Relaxed structures: InAl3P2As2

In InAl3P2As2, a fraction x of the In atoms was replaced by Ga. Every composition used one cell of 16 atoms with 2 of these sites, and the atoms and the lattice relaxed.

InAl3P2As2 (Amm2), relaxed in HSE06 (VASP):
{"group": "Amm2", "cell": {"a": 4.006, "b": 8.041, "c": 11.358}, "sites": [["Al", "2b", 0.5, 0, 0.0043], ["Al", "4d", 0, 0.2496, 0.7458], ["As", "2a", 0, 0, 0.3639], ["As", "2a", 0, 0, 0.8749], ["In", "2b", 0.5, 0, 0.5049], ["P", "4e", 0.5, 0.2393, 0.1302]]}

InAl3P2As2 (Amm2), relaxed in PBEsol (VASP):
{"group": "Amm2", "cell": {"a": 4.005, "b": 8.037, "c": 11.346}, "sites": [["Al", "2b", 0.5, 0, 0.0044], ["Al", "4d", 0, 0.249, 0.7456], ["As", "2a", 0, 0, 0.3638], ["As", "2a", 0, 0, 0.875], ["In", "2b", 0.5, 0, 0.5051], ["P", "4e", 0.5, 0.2395, 0.1302]]}

InAl3P2As2 (Amm2), relaxed in MS-PBEl (VASP):
{"group": "Amm2", "cell": {"a": 4.028, "b": 8.096, "c": 11.429}, "sites": [["Al", "2b", 0.5, 0, 0.0047], ["Al", "4d", 0, 0.2493, 0.7457], ["As", "2a", 0, 0, 0.3638], ["As", "2a", 0, 0, 0.875], ["In", "2b", 0.5, 0, 0.5046], ["P", "4e", 0.5, 0.2393, 0.1303]]}

InGaAl6P4As4 (Imm2), relaxed in PBEsol (VASP):
{"group": "Imm2", "cell": {"a": 7.949, "b": 7.954, "c": 11.235}, "sites": [["Al", "2a", 0, 0, 0.2542], ["Al", "2b", 0, 0.5, 0.7546], ["Al", "8e", 0.2495, 0.2509, 0.4956], ["As", "4c", 0.2402, 0.5, 0.1194], ["As", "4c", 0.2498, 0.5, 0.6252], ["Ga", "2b", 0, 0.5, 0.2541], ["In", "2a", 0, 0, 0.7545], ["P", "4d", 0, 0.2504, 0.3747], ["P", "4d", 0, 0.2606, 0.8807]]}

InGaAl6P4As4 (Imm2), relaxed in r2SCAN (VASP):
{"group": "Imm2", "cell": {"a": 7.952, "b": 7.959, "c": 11.242}, "sites": [["Al", "2a", 0, 0, 0.2539], ["Al", "2b", 0, 0.5, 0.7544], ["Al", "8e", 0.2498, 0.2507, 0.4958], ["As", "4c", 0.2402, 0.5, 0.1192], ["As", "4c", 0.2498, 0.5, 0.6251], ["Ga", "2b", 0, 0.5, 0.254], ["In", "2a", 0, 0, 0.7545], ["P", "4d", 0, 0.2498, 0.375], ["P", "4d", 0, 0.2611, 0.8807]]}

InGaAl6P4As4 (Imm2), relaxed in MS-PBEl (VASP):
{"group": "Imm2", "cell": {"a": 7.997, "b": 8.009, "c": 11.311}, "sites": [["Al", "2a", 0, 0, 0.2545], ["Al", "2b", 0, 0.5, 0.7551], ["Al", "8e", 0.2498, 0.2511, 0.4957], ["As", "4c", 0.2404, 0.5, 0.119], ["As", "4c", 0.2498, 0.5, 0.6255], ["Ga", "2b", 0, 0.5, 0.2534], ["In", "2a", 0, 0, 0.7536], ["P", "4d", 0, 0.2499, 0.3751], ["P", "4d", 0, 0.2604, 0.8807]]}

GaAl3P2As2 (Amm2), relaxed in HSE06 (VASP):
{"group": "Amm2", "cell": {"a": 3.939, "b": 7.876, "c": 11.14}, "sites": [["Al", "2b", 0.5, 0, 0.0044], ["Al", "4d", 0, 0.2493, 0.7457], ["As", "2a", 0, 0, 0.3743], ["As", "2a", 0, 0, 0.8753], ["Ga", "2b", 0.5, 0, 0.5039], ["P", "4e", 0.5, 0.2499, 0.1253]]}

GaAl3P2As2 (Amm2), relaxed in PBEsol (VASP):
{"group": "Amm2", "cell": {"a": 3.938, "b": 7.874, "c": 11.138}, "sites": [["Al", "2b", 0.5, 0, 0.0048], ["Al", "4d", 0, 0.249, 0.7455], ["As", "2a", 0, 0, 0.3746], ["As", "2a", 0, 0, 0.8755], ["Ga", "2b", 0.5, 0, 0.504], ["P", "4e", 0.5, 0.2494, 0.625]]}

GaAl3P2As2 (Amm2), relaxed in MS-PBEl (VASP):
{"group": "Amm2", "cell": {"a": 3.962, "b": 7.92, "c": 11.219}, "sites": [["Al", "2b", 0.5, 0, 0.0047], ["Al", "4d", 0, 0.2489, 0.7456], ["As", "2a", 0, 0, 0.3742], ["As", "2a", 0, 0, 0.8755], ["Ga", "2b", 0.5, 0, 0.5037], ["P", "4e", 0.5, 0.2499, 0.1254]]}
